Crystal record: Ho3PtNi2Si3 (P-62m)

The starting structure is that of HfPtAl (P-62c), with Hf replaced by Ho, the Pt on one of its sites replaced by Ni, and Al replaced by Si.

VASP relaxed the atoms and the lattice in PBE, with PBE PAW potentials (Si, Ni_pv, Ho_3, Pt), a 520 eV cutoff, Gaussian smearing of 0.1 eV and 5×5×4 k-points along the computed cell's own vectors. The spins are collinear and spin–orbit coupling is left out, so no moment has an orbital part. An atom's moment is the part within a sphere round it, so the atoms' moments needn't add up to the cell's.

Computing times, on virtual CPUs of a shared Intel Xeon server
Method | k-points | Work | Runs | Total CPU time
PBE (VASP) | 5×5×4 | 1 cell of 18 atoms, relaxed | 5 | 2.1 h
A total includes any relaxation, mostly from another method's geometry, and further runs for band edges, spin states, other properties or references, whose cells and meshes can differ.

The 4f electrons of Ho are frozen in the core, as in Ho³⁺, so no computed moment includes theirs. By Hund's rules the free ion has 10 μB, from spin and orbit together, and a crystal's field can lower that. The PBE formation energy is against the pure elements, each relaxed by the same method, and has no fitted corrections. In a test on known compounds, such values lay typically 0.05 eV per atom from measured enthalpies, and over 0.18 in one case of ten. It doesn't show whether the crystal is stable against other compounds.

The crystal is hexagonal, P-62m (No. 189), with a = 6.861 Å, c = 3.821 Å. These and the sites are of the conventional cell, and the computed one has 18 atoms.

Element | Site | Position | Spin moment in PBE, without the 4f electrons of Ho (μB)
Si | 3f | 0, 0.2551, 0 | 0.00
Ni | 2c | 1/3, 2/3, 0 | 0.00
Ho | 3g | 0, 0.5816, 1/2 | 0.00
Pt | 1b | 0, 0, 1/2 | 0.00

Property | Method and value
Net spin moment of the 18-atom cell, without the 4f electrons of Ho | PBE gives 0.00 μB
Formation energy | PBE gives −0.825 eV/atom
Volume | PBE gives 17.31 Å³ per atom

In PBE the state given has no atom with a moment of 0.1 μB or more, and no gap or one of under 0.1 eV. Its spins started with sizes of 1.5 μB on Ni. The crystal was first relaxed from a start with parallel spins, and two other patterns of signs were then tried at that geometry. Both ended with much the same moments as the first. An order that wasn't tried may lie lower. The relaxation kept the symmetry of the atoms and their starting spins. Any distortions of under 0.02 Å were then averaged out. The crystal started in the space group P-62c and ended in P-62m.